Relaxed structures: LaAu5

In LaAu5, one La atom in 6 was replaced by Sc, Ba or Ta. All runs used one cell of 36 atoms, in which the atoms and the lattice relaxed.

LaAu5 (P6/mmm), relaxed in r2SCAN:
{"group": "P6/mmm", "cell": {"a": 5.581, "c": 4.692}, "sites": [["Au", "2c", "1/3", "2/3", 0], ["Au", "3g", 0, 0.5, 0.5], ["La", "1a", 0, 0, 0]]}

Sc substituting for La in LaAu5 (P6/mmm), 1 in 6, relaxed in r2SCAN:
{"group": "P3m1", "cell": {"a": 9.588, "c": 9.45}, "sites": [["Au", "3d", 0.0009, 0.5005, 0.7677], ["Au", "3d", 0.1692, 0.3384, 0.7371], ["Au", "3d", 0.1701, 0.3401, 0.251], ["Au", "3d", 0.3272, 0.1636, 0.2513], ["Au", "3d", 0.3402, 0.1701, 0.7375], ["Au", "3d", 0.5027, 0.0054, 0.2299], ["Au", "6e", 0.0001, 0.3053, 0.9932], ["Au", "6e", 0.3419, 0.0003, 0.4935], ["La", "1a", 0, 0, 0.5238], ["La", "1b", "1/3", "2/3", 0.0177], ["La", "1b", "1/3", "2/3", 0.5238], ["La", "1c", "2/3", "1/3", 0.0162], ["La", "1c", "2/3", "1/3", 0.5239], ["Sc", "1a", 0, 0, 0.0798]]}

Ba substituting for La in LaAu5 (P6/mmm), 1 in 6, relaxed in r2SCAN:
{"group": "P6/mmm", "cell": {"a": 9.741, "c": 9.325}, "sites": [["Au", "6i", 0, 0.5, 0.2568], ["Au", "6j", 0, 0.3419, 0], ["Au", "6k", 0, 0.3276, 0.5], ["Au", "12o", 0.1691, 0.3382, 0.2475], ["Ba", "1a", 0, 0, 0], ["La", "1b", 0, 0, 0.5], ["La", "2c", "1/3", "2/3", 0], ["La", "2d", "1/3", "2/3", 0.5]]}

Ba substituting for La in LaAu5 (P6/mmm), 1 in 6, relaxed in PBEsol:
{"group": "P6/mmm", "cell": {"a": 9.63, "c": 9.242}, "sites": [["Au", "6i", 0, 0.5, 0.2555], ["Au", "6j", 0, 0.3409, 0], ["Au", "6k", 0, 0.3286, 0.5], ["Au", "12o", 0.1685, 0.337, 0.248], ["Ba", "1a", 0, 0, 0], ["La", "1b", 0, 0, 0.5], ["La", "2c", "1/3", "2/3", 0], ["La", "2d", "1/3", "2/3", 0.5]]}

Ta substituting for La in LaAu5 (P6/mmm), 1 in 6, relaxed in r2SCAN:
{"group": "P3m1", "cell": {"a": 9.626, "c": 9.323}, "sites": [["Au", "3d", 0.0433, 0.5217, 0.7747], ["Au", "3d", 0.1386, 0.2772, 0.7429], ["Au", "3d", 0.1783, 0.3566, 0.2675], ["Au", "3d", 0.3372, 0.1686, 0.2693], ["Au", "3d", 0.3953, 0.1977, 0.7483], ["Au", "3d", 0.5043, 0.0086, 0.2154], ["Au", "6e", 0.001, 0.3454, 0.5087], ["Au", "6e", 0.293, 0.0006, 0.0053], ["La", "1a", 0, 0, 0.4945], ["La", "1b", "1/3", "2/3", 0.5031], ["La", "1b", "1/3", "2/3", 0.9982], ["La", "1c", "2/3", "1/3", 0.4802], ["La", "1c", "2/3", "1/3", 0.9902], ["Ta", "1a", 0, 0, 0.9007]]}

Ta substituting for La in LaAu5 (P6/mmm), 1 in 6, relaxed in PBEsol:
{"group": "P3m1", "cell": {"a": 9.451, "c": 9.269}, "sites": [["Au", "3d", 0.0621, 0.5311, 0.7706], ["Au", "3d", 0.1358, 0.2716, 0.7429], ["Au", "3d", 0.1753, 0.3506, 0.2655], ["Au", "3d", 0.3292, 0.1646, 0.2639], ["Au", "3d", 0.4477, 0.2238, 0.7487], ["Au", "3d", 0.5028, 0.0057, 0.2264], ["Au", "6e", 0.3001, 0.0021, 0.9991], ["Au", "6e", 0.3434, 0.0034, 0.5116], ["La", "1a", 0, 0, 0.4951], ["La", "1b", "1/3", "2/3", 0.0115], ["La", "1b", "1/3", "2/3", 0.4945], ["La", "1c", "2/3", "1/3", 0.0227], ["La", "1c", "2/3", "1/3", 0.4569], ["Ta", "1a", 0, 0, 0.9061]]}
